Computed properties of AgCu2AsTe4 (I-42m)

The starting structure is a calculated one from the Alexandria database (agm004872894).

How was it computed?
r2SCAN: meta-GGA DFT (our DFT code), gave the structure
PBEsol: plane-wave DFT (our DFT code), relaxed for itself

Computing times, on virtual CPUs of a shared AMD EPYC server
Method | k-points | One run
r2SCAN (our DFT code) | 8×8×8 | 2.6 min on 1 CPU
PBEsol (our DFT code) | 8×8×8 | 73 s on 1 CPU
r2SCAN+SOC (our DFT code) | 8×8×8 | 2.5 min on 4 CPUs
SCAN+rVV10 (VASP) | 8×8×8 | not given
HSE06 (our DFT code) | 8×8×8 | 87 s on 16 CPUs
One run is the wall time to compute the 8-atom cell from scratch, at fixed geometry with those k-points, plus any analysis of its bands, orbitals and charges, which differs between methods.

For the thermal conductivity, force constants were fitted to randomly displaced supercells, with k-meshes of their own, for the phonons' Boltzmann equation with three-phonon, four-phonon and isotope scattering. The crystal is perfect, ordered and at its 0 K volume, and conduction and scattering by electrons are left out. With r2SCAN or PBEsol, half of about 90 measured crystals came within a fifth and nine in ten within a factor of 2, not counting the softest and most anharmonic, for which no value is given. Heat that tunnels between modes is added, by Wigner's formula. Where a gap was too narrow for Born charges, long-range dipole forces are left out, which in tests changed a value by up to about 10%. A random alloy can conduct several times less than an ordered one, and tens of times less if its masses differ widely. A learned potential lacks long-range dipole forces, and is typically 10 to 25% from DFT.

Where are the atoms?
{"space_group": "I-42m (No. 121)", "abc_angstrom": [6.162, 6.162, 11.807], "angles": [90, 90, 90], "sites": [["Cu", "4d", 0, 0.5, 0.25], ["As", "2b", 0, 0, 0.5], ["Ag", "2a", 0, 0, 0], ["Te", "8i", 0.2574, 0.2574, 0.1377]]}

What is known of its stability?
At 0 K, r2SCAN finds no imaginary vibration at the zone centre.

What does the calculation predict?
Property | r2SCAN | PBEsol
Formation energy (eV/atom) | −0.053 | 0.020
Volume per atom (Å³) | 28.02 | 27.24
Mean lattice thermal conductivity at 300 K (W/(m K)) | 2.83 | 3.01
Bulk modulus (GPa) | n/a | 57

It has no band gap in r2SCAN.